Relaxed structures: SnBi2S6

Biaxial strain was applied to SnBi2S6 in the (0001) plane. Positive strain is tensile. The atoms and the rest of the lattice relaxed, so that the only stress is the imposed one.

SnBi2S6 (R3), -1% biaxial strain in the (0001) plane, relaxed in PBE+D3(BJ) (VASP):
{"group": "R3", "cell": {"a": 6.369, "c": 19.147}, "sites": [["Bi", "3a", 0, 0, 0.2954], ["Bi", "3a", 0, 0, 0.48], ["S", "9b", 0.0119, 0.695, 0.0578], ["S", "9b", 0.0638, 0.3438, 0.5736], ["Sn", "3a", 0, 0, 0.6646]]}

SnBi2S6 (R3), +1% biaxial strain in the (0001) plane, relaxed in PBE+D3(BJ) (VASP):
{"group": "R3", "cell": {"a": 6.498, "c": 18.914}, "sites": [["Bi", "3a", 0, 0, 0.2932], ["Bi", "3a", 0, 0, 0.4807], ["S", "9b", 0.0076, 0.6511, 0.7237], ["S", "9b", 0.0641, 0.3386, 0.5744], ["Sn", "3a", 0, 0, 0.6658]]}

SnBi2S6 (R3), +2% biaxial strain in the (0001) plane, relaxed in PBE+D3(BJ) (VASP):
{"group": "R3", "cell": {"a": 6.562, "c": 18.79}, "sites": [["Bi", "3a", 0, 0, 0.5189], ["Bi", "3a", 0, 0, 0.7081], ["S", "9b", 0.0028, 0.3982, 0.7584], ["S", "9b", 0.0205, 0.6844, 0.61], ["Sn", "3a", 0, 0, 0.3336]]}

SnBi2S6 (R3), +2% biaxial strain in the (0001) plane, other dimensions held, relaxed in PBE+D3(BJ) (VASP):
{"group": "R3", "cell": {"a": 6.562, "c": 19.026}, "sites": [["Bi", "3a", 0, 0, 0.5188], ["Bi", "3a", 0, 0, 0.7065], ["S", "9b", 0.0016, 0.3958, 0.7583], ["S", "9b", 0.0184, 0.6839, 0.6104], ["Sn", "3a", 0, 0, 0.3345]]}
